HfFe5B2 (Immm)

The starting structure is a calculated one from the Alexandria database (agm005986849).

VASP relaxed the cell in r2SCAN, with PBE PAW potentials (B, Fe, Hf_pv), a 520 eV cutoff, Gaussian smearing of 0.1 eV. That geometry also served for TM (VASP). A copy was also relaxed with PBEsol (GPAW) and the machine-learned potential PET-OMat-S.

Computing times, on virtual CPUs of a shared AMD EPYC server
Method | k-points | One run
r2SCAN (VASP) | 13×13×13 | not given
r2SCAN (GPAW) | 13×13×13 | 20 min on 8 CPUs
PBEsol (GPAW) | 13×13×13 | 9.6 min on 8 CPUs
TM (VASP) | 13×13×13 | not given
MS-B86bl (VASP) | 13×13×13 | not given
RPA@PBEsol (VASP) | n/a | not given
PET-OMat-S | n/a | under 1 s on 1 CPU
PBEsol+DMFT (w2dynamics) | 12×12×12 | not given
One run is the wall time to compute the 8-atom cell from scratch, at fixed geometry with those k-points, plus any analysis of its bands, orbitals and charges, which differs between methods. The RPA's time for a cell covers about twenty starts of its program, on the primitive cell and several k-meshes, which count as one run. DMFT's k-points and times are for primitive cells, which can have fewer atoms, and one run covers its bands and all the iterations of its loop.

r2SCAN tends to overstate a metal's moments. TM is Tao and Mo's meta-GGA, which comes from an expansion of the density matrix. The density of states is a broadened average over interpolated bands, and can be 20% or more from the value at the Fermi level itself. The spins were started parallel, and another order may lie lower.

Property | Method and value
Formation energy (eV/atom) | r2SCAN gives −0.291, PBEsol gives −0.377, PET-OMat-S gives −0.333
Spin moment per atom (μB) | r2SCAN gives 1.35, PBEsol gives 1.11, TM gives 1.21
Volume per atom (Å³) | r2SCAN gives 11.02, PBEsol gives 10.67, PET-OMat-S gives 10.90
Bulk modulus (GPa) | PET-OMat-S gives 185
Density of states at E_F (states/eV per atom) | r2SCAN gives 0.33, PBEsol gives 0.66, TM gives 0.54

It has no band gap in r2SCAN, and the states at the Fermi level are mainly Fe d. Dynamical mean-field theory (PBEsol+DMFT in w2dynamics; U = 6.6 eV and J = 0.82 eV on Fe d) describes the paramagnet at 600 K. Such results depend on U and J. The paramagnet is a bad metal, in which d electrons of Fe scatter too strongly to form quasiparticles, so it has no mass enhancement. It has unscreened d moments of up to 1.4 μB.

At 0 K, PET-OMat-S finds no imaginary vibration in a supercell of 64 atoms. The RPA's numerical error is about 5 meV per atom in a crystal with a clear gap and 15 in one without (40 in a magnetic metal), or at times three times that, so it doesn't resolve smaller differences. Its formation energies count from magnetic elements whose own energies can be 0.1 to 0.2 eV per atom off. In RPA@PBEsol (VASP), at the r2SCAN geometry and so with some strain energy, this crystal's formation energy from the elements is −0.297 eV/atom.

The crystal is orthorhombic (Immm). Its primitive cell in extended XYZ format, in Å:
8
Lattice="-1.5916 3.2856 4.2155 1.5916 -3.2856 4.2155 1.5916 3.2856 -4.2155" pbc="T T T"
B 1.592 0 2.006
B 0 3.286 2.209
Fe 0 3.286 0
Fe 0 1.229 2.876
Fe 1.592 2.056 1.34
Fe 1.592 2.056 -1.34
Fe 0 1.229 5.555
Hf 0 0 0